Relaxed structures: Hf2TaSSe5

One point defect at a time was put into a sheet of Hf2TaSSe5: Hf vacancy (next to 2 S and 4 Se); Se vacancy (site 1 of 5); S-on-Se antisite (site 2 of 5). The perfect cell has 27 atoms. Its lattice was held, and the atoms relaxed.

A sheet of Hf2TaSSe5, relaxed in r2SCAN:
27
Lattice="-10.9565 0 0 5.4782 -9.5191 0 0 0 16.2706" pbc="T T F"
Se -5.478 -7.371 6.541
Se -1.826 -7.371 6.541
Se 1.826 -7.371 6.541
Se -7.304 -4.277 6.538
Se -3.652 -4.277 6.538
Se 0 -4.277 6.538
S -9.13 -1.053 6.713
S -5.478 -1.053 6.713
S -1.826 -1.053 6.713
Ta -3.652 -6.353 8.121
Ta 0 -6.353 8.121
Ta 3.652 -6.353 8.121
Hf -9.13 -3.168 8.134
Hf -5.478 -3.168 8.134
Hf -1.826 -3.168 8.134
Hf -7.304 -0.006 8.113
Hf -3.652 -0.006 8.113
Hf 0 -0.006 8.113
Se -3.652 -8.392 9.718
Se 0 -8.392 9.718
Se 3.652 -8.392 9.718
Se -5.478 -5.337 9.693
Se -1.826 -5.337 9.693
Se 1.826 -5.337 9.693
Se -7.304 -2.118 9.751
Se -3.652 -2.118 9.751
Se 0 -2.118 9.751

A sheet of Hf2TaSSe5, relaxed in PBEsol:
27
Lattice="-10.7618 0 0 5.3809 -9.3416 0 0 0 16.2706" pbc="T T F"
Se -5.381 -7.232 6.524
Se -1.794 -7.232 6.524
Se 1.794 -7.232 6.524
Se -7.175 -4.199 6.513
Se -3.587 -4.199 6.513
Se 0 -4.199 6.513
S -8.968 -1.031 6.689
S -5.381 -1.031 6.689
S -1.794 -1.031 6.689
Ta -3.587 -6.233 8.123
Ta 0 -6.233 8.123
Ta 3.587 -6.233 8.123
Hf -8.968 -3.109 8.125
Hf -5.381 -3.109 8.125
Hf -1.794 -3.109 8.125
Hf -7.175 -0.007 8.117
Hf -3.587 -0.007 8.117
Hf 0 -0.007 8.117
Se -3.587 -8.239 9.743
Se 0 -8.239 9.743
Se 3.587 -8.239 9.743
Se -5.381 -5.236 9.715
Se -1.794 -5.236 9.715
Se 1.794 -5.236 9.715
Se -7.175 -2.082 9.772
Se -3.587 -2.082 9.772
Se 0 -2.082 9.772

A neutral Hf vacancy (next to 2 S and 4 Se) in a sheet of Hf2TaSSe5, 27-atom cell, relaxed in r2SCAN:
26
Lattice="-10.9565 0 0 5.4782 -9.5191 0 0 0 16.2706" pbc="T T F"
Se 1.826 -7.39 6.613
Se -5.469 -7.313 6.6
Se -1.835 -7.313 6.6
Se -7.279 -4.306 6.588
Se -3.652 -4.333 6.573
Se -0.026 -4.306 6.588
S -5.546 -1.067 6.663
S -1.758 -1.067 6.663
S -9.13 -1.011 6.696
Hf 1.826 -3.176 8.02
Hf -7.218 -0.055 8.044
Hf -0.086 -0.055 8.044
Ta 0.06 -6.531 8.148
Ta 3.592 -6.531 8.148
Hf -5.424 -3.005 8.077
Hf -1.88 -3.005 8.077
Ta -3.652 -6.304 8.329
Se -3.652 -8.416 9.686
Se -0.025 -8.361 9.724
Se 3.677 -8.361 9.724
Se -5.493 -5.298 9.683
Se -1.811 -5.298 9.683
Se 1.826 -5.306 9.662
Se -7.313 -2.106 9.724
Se 0.009 -2.106 9.724
Se -3.652 -2.202 9.769

A neutral Hf vacancy (next to 2 S and 4 Se) in a sheet of Hf2TaSSe5, 27-atom cell, relaxed in PBEsol:
26
Lattice="-10.7618 0 0 5.3809 -9.3416 0 0 0 16.2706" pbc="T T F"
Se -3.587 -4.256 6.539
Se -7.15 -4.232 6.544
Se -0.024 -4.232 6.544
Se 1.794 -7.299 6.644
Se -5.375 -7.179 6.573
Se -1.799 -7.179 6.573
S -8.968 -0.984 6.67
S -5.415 -1.032 6.671
S -1.76 -1.032 6.671
Hf -8.968 -3.111 8.007
Hf -5.334 -2.972 8.072
Hf -1.84 -2.972 8.072
Hf -7.091 -0.039 8.054
Hf -0.084 -0.039 8.054
Ta 0.052 -6.368 8.163
Ta 3.535 -6.368 8.163
Ta -3.587 -6.209 8.277
Se -3.587 -8.27 9.716
Se -0.013 -8.217 9.738
Se 3.6 -8.217 9.738
Se -5.385 -5.191 9.709
Se -1.789 -5.191 9.709
Se 1.794 -5.175 9.691
Se -7.19 -2.077 9.736
Se 0.015 -2.077 9.736
Se -3.587 -2.175 9.784

A neutral Se vacancy (site 1 of 5) in a sheet of Hf2TaSSe5, 27-atom cell, relaxed in r2SCAN:
26
Lattice="-10.9565 0 0 5.4782 -9.5191 0 0 0 16.2706" pbc="T T F"
Se 1.826 -7.512 6.336
Se -3.652 -4.069 6.46
Se -5.478 -7.362 6.641
Se -1.826 -7.362 6.641
Se -7.299 -4.251 6.604
Se -0.005 -4.251 6.604
S -5.364 -1.164 6.698
S -1.94 -1.164 6.698
S -9.13 -1.015 6.818
Ta -3.652 -6.059 7.828
Hf -7.097 -0.119 7.923
Hf -0.207 -0.119 7.923
Ta 0.396 -6.356 8.123
Ta 3.256 -6.356 8.123
Hf 1.826 -9.382 8.196
Hf 1.826 -3.271 8.165
Hf -5.502 -3.198 8.312
Hf -1.803 -3.198 8.312
Se -5.421 -5.491 9.584
Se -1.883 -5.491 9.584
Se -0.112 -8.403 9.681
Se 3.765 -8.403 9.681
Se -3.652 -2.093 9.816
Se -7.323 -2.01 9.762
Se 0.019 -2.01 9.762
Se 1.826 -5.236 9.932

A neutral Se vacancy (site 1 of 5) in a sheet of Hf2TaSSe5, 27-atom cell, relaxed in PBEsol:
26
Lattice="-10.7618 0 0 5.3809 -9.3416 0 0 0 16.2706" pbc="T T F"
Se 1.794 -7.319 6.437
Se -3.587 -3.974 6.4
Se -7.18 -4.179 6.549
Se 0.006 -4.179 6.549
Se -5.353 -7.237 6.638
Se -1.821 -7.237 6.638
S -5.284 -1.119 6.65
S -1.89 -1.119 6.65
S -8.968 -1.002 6.757
Ta -3.587 -5.892 7.89
Hf -6.978 -0.128 7.964
Hf -0.196 -0.128 7.964
Ta 0.215 -6.211 8.11
Ta 3.373 -6.211 8.11
Hf 1.794 -9.32 8.201
Hf -5.389 -3.14 8.245
Hf -1.786 -3.14 8.245
Hf 1.794 -3.123 8.177
Se -0.078 -8.26 9.721
Se 3.665 -8.26 9.721
Se -5.335 -5.374 9.659
Se -1.84 -5.374 9.659
Se 1.794 -5.187 9.837
Se -3.587 -2.078 9.842
Se -7.183 -2.004 9.798
Se 0.008 -2.004 9.798

A neutral S-on-Se antisite (site 2 of 5) in a sheet of Hf2TaSSe5, 27-atom cell, relaxed in r2SCAN:
27
Lattice="-10.9565 0 0 5.4782 -9.5191 0 0 0 16.2706" pbc="T T F"
Se -1.847 -7.362 6.543
Se 1.847 -7.362 6.543
Se -7.294 -4.293 6.531
Se -3.663 -4.293 6.531
Se 0 -4.281 6.525
S -5.478 -7.379 6.716
S -5.478 -1.052 6.703
S -9.137 -1.048 6.704
S -1.82 -1.048 6.704
Hf -5.478 -9.507 8.105
Hf -1.831 -9.517 8.099
Hf 1.831 -9.517 8.099
Ta -7.244 -6.358 8.122
Ta -3.712 -6.358 8.122
Ta 0 -6.352 8.116
Hf -9.129 -3.172 8.121
Hf -5.478 -3.159 8.124
Hf -1.828 -3.172 8.121
Se -3.65 -8.4 9.726
Se 0 -8.394 9.707
Se 3.65 -8.4 9.726
Se -5.478 -5.317 9.721
Se -1.833 -5.344 9.674
Se 1.833 -5.344 9.674
Se -7.307 -2.118 9.738
Se -3.65 -2.118 9.738
Se 0 -2.121 9.734

A neutral S-on-Se antisite (site 2 of 5) in a sheet of Hf2TaSSe5, 27-atom cell, relaxed in PBEsol:
27
Lattice="-10.7618 0 0 5.3809 -9.3416 0 0 0 16.2706" pbc="T T F"
Se -1.81 -7.224 6.522
Se 1.81 -7.224 6.522
Se -7.167 -4.214 6.507
Se -3.595 -4.214 6.507
Se 0 -4.203 6.501
S -5.381 -7.23 6.706
S -8.974 -1.024 6.68
S -5.381 -1.03 6.68
S -1.788 -1.024 6.68
Hf -5.381 -9.327 8.107
Ta -7.138 -6.241 8.123
Ta -3.624 -6.241 8.123
Ta 0 -6.234 8.119
Hf -8.968 -3.11 8.111
Hf -5.381 -3.106 8.117
Hf -1.794 -3.11 8.111
Hf -7.177 -0.002 8.106
Hf -3.585 -0.002 8.106
Se -3.583 -8.246 9.75
Se 0 -8.241 9.734
Se 3.583 -8.246 9.75
Se -5.381 -5.221 9.734
Se -1.798 -5.239 9.701
Se 1.798 -5.239 9.701
Se -7.177 -2.082 9.759
Se -3.585 -2.082 9.759
Se 0 -2.081 9.754
